Relaxed structures: Ca2GeAs2

In Ca2GeAs2, a fraction x of the Ca atoms was replaced by Eu. Every composition used one cell of 10 atoms with 4 of these sites, and the atoms and the lattice relaxed.

Ca2GeAs2 (Cmc21), relaxed in PBEsol (VASP):
{"group": "Cmc2_1", "cell": {"a": 3.946, "b": 19.163, "c": 6.272}, "sites": [["As", "4a", 0, 0.189, 0.2079], ["As", "4a", 0, 0.422, 0.1849], ["Ca", "4a", 0, 0.0368, 0.0109], ["Ca", "4a", 0, 0.1937, 0.6964], ["Ge", "4a", 0, 0.3899, 0.8027]]}

Ca3EuGe2As4 (Cm), spin-polarized, relaxed in r2SCAN (VASP):
{"group": "Cm", "cell": {"a": 19.435, "b": 3.988, "c": 6.382, "beta": 90.68}, "sites": [["As", "2a", 0.0811, 0.5, 0.3119], ["As", "2a", 0.1875, 0, 0.7866], ["As", "2a", 0.3115, 0.5, 0.2911], ["As", "2a", 0.4198, 0, 0.8274], ["Ca", "2a", 0.0387, 0, 0.9887], ["Ca", "2a", 0.1947, 0, 0.3027], ["Ca", "2a", 0.3049, 0.5, 0.8067], ["Eu", "2a", 0.4637, 0.5, 0.4905], ["Ge", "2a", 0.1102, 0.5, 0.6896], ["Ge", "2a", 0.3879, 0, 0.1991]]}
